Relaxed structures: BaSi2

The crystal structure of BaSi2 was changed from P-3m1 to C2/m or AlB2 type. The composition was held, and the atoms and the lattice relaxed within each structure's symmetry.

BaSi2 (C2/m), relaxed in MS0 (VASP):
{"group": "C2/m", "cell": {"a": 12.609, "b": 4.126, "c": 7.27, "beta": 124.47}, "sites": [["Ba", "4i", 0.0491, 0, 0.7956], ["Si", "4i", 0.1903, 0.5, 0.5863], ["Si", "4i", 0.1927, 0.5, 0.2558]]}

BaSi2 (C2/m), relaxed in vdW-DF-C09 (SIESTA):
{"group": "C2/m", "cell": {"a": 12.193, "b": 4.214, "c": 7.196, "beta": 126.13}, "sites": [["Ba", "4i", 0.0543, 0, 0.3046], ["Si", "4i", 0.1866, 0.5, 0.1096], ["Si", "4i", 0.1869, 0.5, 0.7655]]}

BaSi2 (P6/mmm), relaxed in MS0 (VASP):
{"group": "P6/mmm", "cell": {"a": 4.075, "c": 5.154}, "sites": [["Ba", "1a", 0, 0, 0], ["Si", "2d", "1/3", "2/3", 0.5]]}

BaSi2 (P6/mmm), relaxed in vdW-DF-C09 (SIESTA):
{"group": "P6/mmm", "cell": {"a": 4.173, "c": 4.945}, "sites": [["Ba", "1a", 0, 0, 0], ["Si", "2d", "1/3", "2/3", 0.5]]}
